Relaxed structures: C8H8BrNSe2

Hydrostatic pressure was applied to C8H8BrNSe2. The atoms and the lattice relaxed at each pressure.

C8H8BrNSe2 (P21), relaxed in r2SCAN+D3(BJ):
{"group": "P2_1", "cell": {"a": 4.002, "b": 9.776, "c": 12.992, "beta": 91.79}, "sites": [["Br", "2a", 0.4235, 0.5162, 0.9108], ["C", "2a", 0.0247, 0.1953, 0.864], ["C", "2a", 0.2004, 0.4675, 0.2713], ["C", "2a", 0.2537, 0.2545, 0.3843], ["C", "2a", 0.277, 0.3241, 0.2876], ["C", "2a", 0.2889, 0.1105, 0.3852], ["C", "2a", 0.3677, 0.2458, 0.2014], ["C", "2a", 0.3725, 0.0373, 0.2994], ["C", "2a", 0.4204, 0.1077, 0.2076], ["H", "2a", 0.1386, 0.2631, 0.5365], ["H", "2a", 0.1439, 0.2188, 0.9383], ["H", "2a", 0.171, 0.2337, 0.8011], ["H", "2a", 0.1863, 0.4218, 0.4763], ["H", "2a", 0.2274, 0.7366, 0.1406], ["H", "2a", 0.2612, 0.0581, 0.4579], ["H", "2a", 0.4053, 0.9274, 0.304], ["H", "2a", 0.4101, 0.2984, 0.1298], ["N", "2a", 0.1912, 0.3185, 0.4735], ["Se", "2a", 0.0115, 0.9983, 0.8582], ["Se", "2a", 0.2846, 0.6053, 0.3615]]}

C8H8BrNSe2 (P21), at 2 GPa, relaxed in r2SCAN+D3(BJ):
{"group": "P2_1", "cell": {"a": 3.74, "b": 9.607, "c": 12.471, "beta": 92.49}, "sites": [["Br", "2a", 0.4052, 0.4991, 0.9012], ["C", "2a", 0.0258, 0.1876, 0.8852], ["C", "2a", 0.2055, 0.4698, 0.2658], ["C", "2a", 0.2469, 0.2618, 0.3925], ["C", "2a", 0.2644, 0.1151, 0.3986], ["C", "2a", 0.2822, 0.3254, 0.29], ["C", "2a", 0.3526, 0.0337, 0.3131], ["C", "2a", 0.3787, 0.2393, 0.2044], ["C", "2a", 0.4219, 0.0989, 0.2164], ["H", "2a", 0.1214, 0.2842, 0.5497], ["H", "2a", 0.1566, 0.2079, 0.9633], ["H", "2a", 0.1749, 0.2319, 0.8207], ["H", "2a", 0.201, 0.4396, 0.4813], ["H", "2a", 0.2233, 0.0674, 0.4755], ["H", "2a", 0.2458, 0.7276, 0.118], ["H", "2a", 0.373, 0.9217, 0.3214], ["H", "2a", 0.4338, 0.2874, 0.1287], ["N", "2a", 0.1876, 0.3345, 0.4825], ["Se", "2a", 0.0227, 0.989, 0.8702], ["Se", "2a", 0.2993, 0.617, 0.3524]]}

C8H8BrNSe2 (P21), at 2 GPa, relaxed in rVV10:
{"group": "P2_1", "cell": {"a": 3.754, "b": 9.635, "c": 12.519, "beta": 92.88}, "sites": [["Br", "2a", 0.4027, 0.4986, 0.9026], ["C", "2a", 0.0246, 0.1899, 0.8873], ["C", "2a", 0.207, 0.47, 0.2656], ["C", "2a", 0.2443, 0.2609, 0.3923], ["C", "2a", 0.2598, 0.1136, 0.3979], ["C", "2a", 0.2826, 0.3254, 0.2899], ["C", "2a", 0.3486, 0.0322, 0.3123], ["C", "2a", 0.3802, 0.2391, 0.2044], ["C", "2a", 0.4207, 0.0981, 0.2161], ["H", "2a", 0.1143, 0.2836, 0.55], ["H", "2a", 0.1585, 0.2106, 0.9654], ["H", "2a", 0.1702, 0.235, 0.8224], ["H", "2a", 0.2007, 0.4395, 0.482], ["H", "2a", 0.2172, 0.0654, 0.4747], ["H", "2a", 0.2493, 0.7287, 0.1154], ["H", "2a", 0.3675, 0.9196, 0.3203], ["H", "2a", 0.4386, 0.2875, 0.1288], ["N", "2a", 0.1854, 0.3339, 0.4827], ["Se", "2a", 0.0274, 0.9887, 0.8719], ["Se", "2a", 0.3034, 0.6188, 0.3531]]}
